Relaxed structures: TiTaAl2

In TiTaAl2, every Ti atom was replaced by Zr or W. Each began in the structure of TiTaAl2, and the atoms and the lattice relaxed within its symmetry.

TiTaAl2 (P4/mmm), relaxed in LDA (VASP):
{"group": "P4/mmm", "cell": {"a": 2.783, "c": 8.109}, "sites": [["Al", "2g", 0, 0, 0.2542], ["Ta", "1c", 0.5, 0.5, 0], ["Ti", "1d", 0.5, 0.5, 0.5]]}

ZrTaAl2 (P4/mmm), relaxed in PBEsol (our DFT code):
{"group": "P4/mmm", "cell": {"a": 2.889, "c": 8.365}, "sites": [["Al", "2g", 0, 0, 0.2402], ["Ta", "1c", 0.5, 0.5, 0], ["Zr", "1d", 0.5, 0.5, 0.5]]}

ZrTaAl2 (P4/mmm), relaxed in LDA (VASP):
{"group": "P4/mmm", "cell": {"a": 2.868, "c": 8.321}, "sites": [["Al", "2g", 0, 0, 0.2401], ["Ta", "1c", 0.5, 0.5, 0], ["Zr", "1d", 0.5, 0.5, 0.5]]}

ZrTaAl2 (P4/mmm), relaxed in r2SCAN (our DFT code):
{"group": "P4/mmm", "cell": {"a": 2.907, "c": 8.408}, "sites": [["Al", "2g", 0, 0, 0.2395], ["Ta", "1c", 0.5, 0.5, 0], ["Zr", "1d", 0.5, 0.5, 0.5]]}

ZrTaAl2 (P4/mmm), relaxed in PBE (CP2K):
{"group": "P4/mmm", "cell": {"a": 2.925, "c": 8.425}, "sites": [["Al", "2g", 0, 0, 0.2393], ["Ta", "1c", 0.5, 0.5, 0], ["Zr", "1d", 0.5, 0.5, 0.5]]}

WTaAl2 (P4/mmm), unstable to distortion according to a learned potential, relaxed in LDA (VASP):
{"group": "P4/mmm", "cell": {"a": 2.738, "c": 8.238}, "sites": [["Al", "2g", 0, 0, 0.255], ["Ta", "1c", 0.5, 0.5, 0], ["W", "1d", 0.5, 0.5, 0.5]]}

WTaAl2 (P4/mmm), unstable to distortion according to a learned potential, relaxed in r2SCAN (our DFT code):
{"group": "P4/mmm", "cell": {"a": 2.769, "c": 8.282}, "sites": [["Al", "2g", 0, 0, 0.255], ["Ta", "1c", 0.5, 0.5, 0], ["W", "1d", 0.5, 0.5, 0.5]]}

WTaAl2 (P4/mmm), unstable to distortion according to a learned potential, relaxed in PBE (CP2K):
{"group": "P4/mmm", "cell": {"a": 2.78, "c": 8.326}, "sites": [["Al", "2g", 0, 0, 0.2551], ["Ta", "1c", 0.5, 0.5, 0], ["W", "1d", 0.5, 0.5, 0.5]]}

WTaAl2 (P4/mmm), held on the lattice of TiTaAl2, relaxed in PBEsol (our DFT code):
{"group": "P4/mmm", "cell": {"a": 2.804, "c": 8.171}, "sites": [["Al", "2g", 0, 0, 0.2554], ["Ta", "1c", 0.5, 0.5, 0], ["W", "1d", 0.5, 0.5, 0.5]]}

WTaAl2 (P4/mmm), held on the lattice of TiTaAl2, relaxed in LDA (VASP):
{"group": "P4/mmm", "cell": {"a": 2.783, "c": 8.111}, "sites": [["Al", "2g", 0, 0, 0.2554], ["Ta", "1c", 0.5, 0.5, 0], ["W", "1d", 0.5, 0.5, 0.5]]}

WTaAl2 (P4/mmm), held on the lattice of TiTaAl2, relaxed in r2SCAN (our DFT code):
{"group": "P4/mmm", "cell": {"a": 2.818, "c": 8.209}, "sites": [["Al", "2g", 0, 0, 0.2553], ["Ta", "1c", 0.5, 0.5, 0], ["W", "1d", 0.5, 0.5, 0.5]]}

WTaAl2 (P4/mmm), held on the lattice of TiTaAl2, relaxed in PBE (CP2K):
{"group": "P4/mmm", "cell": {"a": 2.829, "c": 8.246}, "sites": [["Al", "2g", 0, 0, 0.2555], ["Ta", "1c", 0.5, 0.5, 0], ["W", "1d", 0.5, 0.5, 0.5]]}
